Relaxed structures: C3H5Cl5NNb

In C3H5Cl5NNb, every Cl atom was replaced by F, Br or I. Each began in the structure of C3H5Cl5NNb, and the atoms and the lattice relaxed within its symmetry.

C3H5Cl5NNb (Pna21), relaxed in r2SCAN+D3(BJ):
{"group": "Pna2_1", "cell": {"a": 13.379, "b": 9.779, "c": 7.868}, "sites": [["C", "4a", 0.0493, 0.6731, 0.9404], ["C", "4a", 0.0541, 0.6023, 0.7666], ["C", "4a", 0.0788, 0.8144, 0.9273], ["Cl", "4a", 0.0014, 0.7991, 0.3469], ["Cl", "4a", 0.1493, 0.0588, 0.568], ["Cl", "4a", 0.1678, 0.1657, 0.1429], ["Cl", "4a", 0.1807, 0.5165, 0.3665], ["Cl", "4a", 0.2338, 0.3393, 0.7777], ["H", "4a", 0.0007, 0.6478, 0.679], ["H", "4a", 0.0262, 0.3296, 0.4936], ["H", "4a", 0.0359, 0.4947, 0.7839], ["H", "4a", 0.0991, 0.6245, 0.0327], ["H", "4a", 0.1287, 0.6102, 0.7124], ["N", "4a", 0.1046, 0.9254, 0.9086], ["Nb", "4a", 0.1664, 0.133, 0.8483]]}

C3H5Cl5NNb (Pna21), relaxed in rVV10:
{"group": "Pna2_1", "cell": {"a": 13.371, "b": 9.7, "c": 7.805}, "sites": [["C", "4a", 0.0515, 0.6687, 0.9423], ["C", "4a", 0.0538, 0.601, 0.7634], ["C", "4a", 0.0802, 0.8125, 0.9324], ["Cl", "4a", 0.0022, 0.7945, 0.3524], ["Cl", "4a", 0.1469, 0.0588, 0.5644], ["Cl", "4a", 0.1729, 0.1743, 0.1479], ["Cl", "4a", 0.1786, 0.5157, 0.3637], ["Cl", "4a", 0.2362, 0.3448, 0.7724], ["H", "4a", 0.0015, 0.3512, 0.1785], ["H", "4a", 0.0238, 0.3363, 0.4992], ["H", "4a", 0.036, 0.4913, 0.7778], ["H", "4a", 0.1032, 0.6173, 0.0319], ["H", "4a", 0.128, 0.6107, 0.7052], ["N", "4a", 0.1055, 0.9258, 0.9144], ["Nb", "4a", 0.1674, 0.1362, 0.8488]]}

C3H5Cl5NNb (Pna21), relaxed in r2SCAN+rVV10:
{"group": "Pna2_1", "cell": {"a": 13.313, "b": 9.745, "c": 7.827}, "sites": [["C", "4a", 0.0482, 0.6723, 0.9411], ["C", "4a", 0.0547, 0.6014, 0.7664], ["C", "4a", 0.0782, 0.814, 0.9286], ["Cl", "4a", 0.0022, 0.7986, 0.3463], ["Cl", "4a", 0.1491, 0.0571, 0.5669], ["Cl", "4a", 0.168, 0.1679, 0.1439], ["Cl", "4a", 0.18, 0.5161, 0.3673], ["Cl", "4a", 0.2345, 0.3395, 0.7747], ["H", "4a", 0.0016, 0.647, 0.6769], ["H", "4a", 0.0282, 0.3303, 0.4926], ["H", "4a", 0.0364, 0.4932, 0.7831], ["H", "4a", 0.0975, 0.6233, 0.0352], ["H", "4a", 0.1301, 0.6096, 0.7137], ["N", "4a", 0.1043, 0.9255, 0.9101], ["Nb", "4a", 0.1664, 0.1331, 0.848]]}

C3H5Cl5NNb (Pna21), relaxed in HSE06+D3(BJ):
{"group": "Pna2_1", "cell": {"a": 13.406, "b": 9.762, "c": 7.842}, "sites": [["C", "4a", 0.0504, 0.6736, 0.94], ["C", "4a", 0.0544, 0.6028, 0.7667], ["C", "4a", 0.0802, 0.8151, 0.9265], ["Cl", "4a", 0.0006, 0.2002, 0.85], ["Cl", "4a", 0.1486, 0.0601, 0.569], ["Cl", "4a", 0.1697, 0.1648, 0.1421], ["Cl", "4a", 0.1819, 0.5157, 0.364], ["Cl", "4a", 0.2342, 0.3386, 0.7788], ["H", "4a", 0.0014, 0.6489, 0.6788], ["H", "4a", 0.0246, 0.3282, 0.4941], ["H", "4a", 0.0353, 0.4953, 0.784], ["H", "4a", 0.1003, 0.625, 0.0323], ["H", "4a", 0.1286, 0.6093, 0.7116], ["N", "4a", 0.1058, 0.9258, 0.9084], ["Nb", "4a", 0.1671, 0.1335, 0.8484]]}

C3H5F5NNb (Pna21), relaxed in rVV10:
{"group": "Pna2_1", "cell": {"a": 11.111, "b": 9.366, "c": 7.385}, "sites": [["C", "4a", 0.0086, 0.6983, 0.915], ["C", "4a", 0.0511, 0.8437, 0.8991], ["C", "4a", 0.0633, 0.6014, 0.7678], ["F", "4a", 0.0278, 0.2421, 0.8302], ["F", "4a", 0.1617, 0.178, 0.1199], ["F", "4a", 0.1784, 0.5467, 0.3975], ["F", "4a", 0.1965, 0.1347, 0.6096], ["F", "4a", 0.2313, 0.8436, 0.3526], ["H", "4a", 0.0267, 0.494, 0.7866], ["H", "4a", 0.0326, 0.6612, 0.0515], ["H", "4a", 0.0389, 0.6396, 0.6326], ["H", "4a", 0.09, 0.2993, 0.4065], ["H", "4a", 0.1614, 0.5969, 0.7793], ["N", "4a", 0.0891, 0.958, 0.8823], ["Nb", "4a", 0.1869, 0.1692, 0.8643]]}

C3H5F5NNb (Pna21), relaxed in r2SCAN+rVV10:
{"group": "Pna2_1", "cell": {"a": 10.904, "b": 9.334, "c": 7.396}, "sites": [["C", "4a", 0.0077, 0.6973, 0.9154], ["C", "4a", 0.0495, 0.8429, 0.8998], ["C", "4a", 0.0629, 0.6027, 0.7672], ["F", "4a", 0.0238, 0.2377, 0.826], ["F", "4a", 0.1559, 0.1777, 0.1157], ["F", "4a", 0.1796, 0.5487, 0.4011], ["F", "4a", 0.1966, 0.1324, 0.6139], ["F", "4a", 0.2358, 0.8429, 0.3532], ["H", "4a", 0.0278, 0.4947, 0.7858], ["H", "4a", 0.0339, 0.66, 0.0501], ["H", "4a", 0.0363, 0.6412, 0.634], ["H", "4a", 0.0923, 0.3014, 0.4092], ["H", "4a", 0.1624, 0.6002, 0.7764], ["N", "4a", 0.0872, 0.9572, 0.8827], ["Nb", "4a", 0.1843, 0.1687, 0.8643]]}

C3H5F5NNb (Pna21), relaxed in HSE06+D3(BJ):
{"group": "Pna2_1", "cell": {"a": 11.374, "b": 9.355, "c": 7.445}, "sites": [["C", "4a", 0.0059, 0.7074, 0.9094], ["C", "4a", 0.0527, 0.8498, 0.8937], ["C", "4a", 0.0613, 0.606, 0.7733], ["F", "4a", 0.0399, 0.2436, 0.8328], ["F", "4a", 0.1667, 0.1732, 0.1133], ["F", "4a", 0.1811, 0.5453, 0.3959], ["F", "4a", 0.1986, 0.1346, 0.6167], ["F", "4a", 0.227, 0.8385, 0.3556], ["H", "4a", 0.0221, 0.6729, 0.0472], ["H", "4a", 0.0224, 0.5011, 0.792], ["H", "4a", 0.0437, 0.6415, 0.6368], ["H", "4a", 0.089, 0.2851, 0.3917], ["H", "4a", 0.1558, 0.5979, 0.7927], ["N", "4a", 0.0933, 0.9611, 0.879], ["Nb", "4a", 0.1916, 0.1691, 0.8646]]}

C3H5Br5NNb (Pna21), relaxed in rVV10:
{"group": "Pna2_1", "cell": {"a": 14.021, "b": 9.922, "c": 8.255}, "sites": [["Br", "4a", 0.0058, 0.7888, 0.3501], ["Br", "4a", 0.1443, 0.0484, 0.5625], ["Br", "4a", 0.1719, 0.1797, 0.15], ["Br", "4a", 0.1756, 0.5099, 0.3664], ["Br", "4a", 0.2378, 0.3505, 0.7628], ["C", "4a", 0.0571, 0.678, 0.9395], ["C", "4a", 0.0573, 0.6135, 0.7691], ["C", "4a", 0.0835, 0.8193, 0.9311], ["H", "4a", 0.003, 0.6603, 0.6917], ["H", "4a", 0.0137, 0.3287, 0.4967], ["H", "4a", 0.0413, 0.5057, 0.7814], ["H", "4a", 0.1081, 0.6275, 0.0212], ["H", "4a", 0.1271, 0.6247, 0.711], ["N", "4a", 0.1072, 0.9302, 0.9137], ["Nb", "4a", 0.1666, 0.1356, 0.8475]]}

C3H5Br5NNb (Pna21), relaxed in r2SCAN+rVV10:
{"group": "Pna2_1", "cell": {"a": 13.972, "b": 9.964, "c": 8.286}, "sites": [["Br", "4a", 0.0048, 0.7937, 0.3444], ["Br", "4a", 0.1468, 0.0471, 0.5663], ["Br", "4a", 0.1674, 0.1723, 0.1455], ["Br", "4a", 0.1772, 0.5104, 0.3696], ["Br", "4a", 0.236, 0.345, 0.7667], ["C", "4a", 0.054, 0.6814, 0.938], ["C", "4a", 0.058, 0.6143, 0.7713], ["C", "4a", 0.0817, 0.8206, 0.9277], ["H", "4a", 0.0063, 0.6598, 0.6895], ["H", "4a", 0.0181, 0.3225, 0.4899], ["H", "4a", 0.041, 0.5081, 0.7854], ["H", "4a", 0.1024, 0.6326, 0.0241], ["H", "4a", 0.1292, 0.6232, 0.7188], ["N", "4a", 0.1063, 0.9298, 0.9102], ["Nb", "4a", 0.1661, 0.1323, 0.8474]]}

C3H5Br5NNb (Pna21), relaxed in HSE06+D3(BJ):
{"group": "Pna2_1", "cell": {"a": 13.975, "b": 9.943, "c": 8.237}, "sites": [["Br", "4a", 0.0035, 0.7947, 0.3479], ["Br", "4a", 0.1462, 0.0503, 0.566], ["Br", "4a", 0.169, 0.1716, 0.1452], ["Br", "4a", 0.1783, 0.5107, 0.3666], ["Br", "4a", 0.2357, 0.3454, 0.7684], ["C", "4a", 0.0558, 0.6817, 0.9379], ["C", "4a", 0.058, 0.6141, 0.7716], ["C", "4a", 0.0834, 0.8211, 0.9263], ["H", "4a", 0.006, 0.6598, 0.6901], ["H", "4a", 0.0155, 0.3216, 0.4921], ["H", "4a", 0.0405, 0.5082, 0.7864], ["H", "4a", 0.1049, 0.6335, 0.0233], ["H", "4a", 0.1286, 0.622, 0.7168], ["N", "4a", 0.1076, 0.9301, 0.9089], ["Nb", "4a", 0.1666, 0.1333, 0.8472]]}

C3H5I5NNb (Pna21), relaxed in rVV10:
{"group": "Pna2_1", "cell": {"a": 15.012, "b": 10.254, "c": 9.09}, "sites": [["C", "4a", 0.0612, 0.6911, 0.9326], ["C", "4a", 0.0661, 0.6289, 0.7779], ["C", "4a", 0.0864, 0.8278, 0.9277], ["H", "4a", 0.0064, 0.3155, 0.4791], ["H", "4a", 0.0187, 0.6756, 0.7025], ["H", "4a", 0.0492, 0.525, 0.7869], ["H", "4a", 0.1063, 0.6416, 0.0104], ["H", "4a", 0.1333, 0.6378, 0.7317], ["I", "4a", 0.0059, 0.7831, 0.3336], ["I", "4a", 0.1502, 0.0245, 0.5687], ["I", "4a", 0.1658, 0.1882, 0.1462], ["I", "4a", 0.1707, 0.4998, 0.3851], ["I", "4a", 0.2445, 0.3502, 0.7524], ["N", "4a", 0.1097, 0.9347, 0.912], ["Nb", "4a", 0.1678, 0.1312, 0.8479]]}

C3H5I5NNb (Pna21), relaxed in r2SCAN+rVV10:
{"group": "Pna2_1", "cell": {"a": 14.996, "b": 10.354, "c": 9.131}, "sites": [["C", "4a", 0.0572, 0.6995, 0.9319], ["C", "4a", 0.0673, 0.6332, 0.7823], ["C", "4a", 0.0857, 0.8326, 0.9247], ["H", "4a", 0.0121, 0.3016, 0.4701], ["H", "4a", 0.0248, 0.6791, 0.7005], ["H", "4a", 0.0477, 0.5322, 0.7933], ["H", "4a", 0.0973, 0.6516, 0.0162], ["H", "4a", 0.1362, 0.6373, 0.7447], ["I", "4a", 0.0042, 0.7908, 0.3282], ["I", "4a", 0.1532, 0.0247, 0.5713], ["I", "4a", 0.1636, 0.1829, 0.1393], ["I", "4a", 0.1715, 0.5033, 0.3839], ["I", "4a", 0.242, 0.3464, 0.7538], ["N", "4a", 0.1109, 0.9366, 0.9087], ["Nb", "4a", 0.1687, 0.1293, 0.8458]]}

C3H5I5NNb (Pna21), relaxed in HSE06+D3(BJ):
{"group": "Pna2_1", "cell": {"a": 14.81, "b": 10.238, "c": 8.955}, "sites": [["C", "4a", 0.0591, 0.6962, 0.9326], ["C", "4a", 0.0666, 0.6303, 0.78], ["C", "4a", 0.0859, 0.8314, 0.9244], ["H", "4a", 0.0099, 0.3068, 0.4759], ["H", "4a", 0.021, 0.6753, 0.6996], ["H", "4a", 0.0487, 0.5276, 0.7917], ["H", "4a", 0.1023, 0.6488, 0.0155], ["H", "4a", 0.1352, 0.6366, 0.737], ["I", "4a", 0.0051, 0.7861, 0.3347], ["I", "4a", 0.1498, 0.0299, 0.5684], ["I", "4a", 0.1647, 0.1832, 0.1439], ["I", "4a", 0.1722, 0.5028, 0.3817], ["I", "4a", 0.2427, 0.3485, 0.7543], ["N", "4a", 0.11, 0.9368, 0.9085], ["Nb", "4a", 0.1682, 0.1317, 0.8465]]}

C3H5Br5NNb (Pna21), held on the lattice of C3H5Cl5NNb, relaxed in r2SCAN+D3(BJ):
{"group": "Pna2_1", "cell": {"a": 13.376, "b": 9.784, "c": 7.864}, "sites": [["Br", "4a", 0.0106, 0.7898, 0.3501], ["Br", "4a", 0.1444, 0.0421, 0.5572], ["Br", "4a", 0.1709, 0.5101, 0.3681], ["Br", "4a", 0.1722, 0.1824, 0.1591], ["Br", "4a", 0.2369, 0.3474, 0.7543], ["C", "4a", 0.0557, 0.673, 0.9425], ["C", "4a", 0.0578, 0.6083, 0.7653], ["C", "4a", 0.0816, 0.8156, 0.9341], ["H", "4a", 0.0003, 0.6523, 0.6845], ["H", "4a", 0.0182, 0.3349, 0.5011], ["H", "4a", 0.0444, 0.4991, 0.7782], ["H", "4a", 0.109, 0.6238, 0.0288], ["H", "4a", 0.1301, 0.6235, 0.7055], ["N", "4a", 0.1049, 0.928, 0.9178], ["Nb", "4a", 0.1659, 0.1333, 0.848]]}

C3H5Br5NNb (Pna21), held on the lattice of C3H5Cl5NNb, relaxed in rVV10:
{"group": "Pna2_1", "cell": {"a": 13.371, "b": 9.699, "c": 7.805}, "sites": [["Br", "4a", 0.0127, 0.7847, 0.3548], ["Br", "4a", 0.1417, 0.0406, 0.554], ["Br", "4a", 0.17, 0.5081, 0.3662], ["Br", "4a", 0.1755, 0.1888, 0.1651], ["Br", "4a", 0.2381, 0.3521, 0.7508], ["C", "4a", 0.0572, 0.6059, 0.762], ["C", "4a", 0.0584, 0.6668, 0.9441], ["C", "4a", 0.0822, 0.8123, 0.9388], ["H", "4a", 0.003, 0.3483, 0.1856], ["H", "4a", 0.0146, 0.3452, 0.5078], ["H", "4a", 0.045, 0.4944, 0.7711], ["H", "4a", 0.1146, 0.6157, 0.0258], ["H", "4a", 0.1284, 0.6248, 0.6973], ["N", "4a", 0.1041, 0.9271, 0.9222], ["Nb", "4a", 0.1652, 0.1354, 0.849]]}

C3H5Br5NNb (Pna21), held on the lattice of C3H5Cl5NNb, relaxed in r2SCAN+rVV10:
{"group": "Pna2_1", "cell": {"a": 13.307, "b": 9.751, "c": 7.824}, "sites": [["Br", "4a", 0.0115, 0.7894, 0.3499], ["Br", "4a", 0.1445, 0.0408, 0.5563], ["Br", "4a", 0.1702, 0.5102, 0.3685], ["Br", "4a", 0.1725, 0.1842, 0.1602], ["Br", "4a", 0.2371, 0.3479, 0.7519], ["C", "4a", 0.055, 0.6723, 0.9431], ["C", "4a", 0.0579, 0.6075, 0.765], ["C", "4a", 0.0811, 0.8154, 0.9351], ["H", "4a", 0.0003, 0.6519, 0.683], ["H", "4a", 0.0196, 0.3356, 0.5013], ["H", "4a", 0.0443, 0.4978, 0.7775], ["H", "4a", 0.1083, 0.6227, 0.0305], ["H", "4a", 0.1309, 0.623, 0.7058], ["N", "4a", 0.1046, 0.9282, 0.9188], ["Nb", "4a", 0.1658, 0.1336, 0.8479]]}

C3H5Br5NNb (Pna21), held on the lattice of C3H5Cl5NNb, relaxed in HSE06+D3(BJ):
{"group": "Pna2_1", "cell": {"a": 13.401, "b": 9.776, "c": 7.844}, "sites": [["Br", "4a", 0.0095, 0.7908, 0.3523], ["Br", "4a", 0.1436, 0.0452, 0.557], ["Br", "4a", 0.1724, 0.5103, 0.3657], ["Br", "4a", 0.1726, 0.1806, 0.1577], ["Br", "4a", 0.2366, 0.3476, 0.7565], ["C", "4a", 0.0569, 0.674, 0.9424], ["C", "4a", 0.0579, 0.6086, 0.7662], ["C", "4a", 0.0827, 0.8167, 0.9326], ["H", "4a", 0.0004, 0.6528, 0.6854], ["H", "4a", 0.0164, 0.3332, 0.5026], ["H", "4a", 0.0438, 0.4995, 0.7798], ["H", "4a", 0.1106, 0.6254, 0.0284], ["H", "4a", 0.1298, 0.6225, 0.7048], ["N", "4a", 0.1058, 0.9286, 0.9159], ["Nb", "4a", 0.1661, 0.1342, 0.8474]]}
